Relaxed structures: MoP

Films of MoP with (11-20) faces were cut to different thicknesses. Each has the bulk's composition, and bare surfaces. The in-plane lattice was held at the bulk's, and all atoms relaxed.

The (11-20) surface of MoP (P-6m2), 14.6 Å film, relaxed in PBE:
18
Lattice="3.1944 0 0 0 5.6139 0 0 0 25.9656" pbc="T T F"
P 1.597 0.844 6.358
Mo 0 2.656 6.758
Mo 0 0.056 8.128
P 1.597 3.79 8.103
P 1.597 0.967 9.735
Mo 0 2.834 9.737
Mo 0 0.028 11.362
P 1.597 3.768 11.359
P 1.597 0.966 12.983
Mo 0 2.835 12.983
Mo 0 0.028 14.603
P 1.597 3.768 14.607
P 1.597 0.967 16.231
Mo 0 2.834 16.228
Mo 0 0.056 17.838
P 1.597 3.79 17.863
Mo 0 2.656 19.207
P 1.597 0.844 19.608
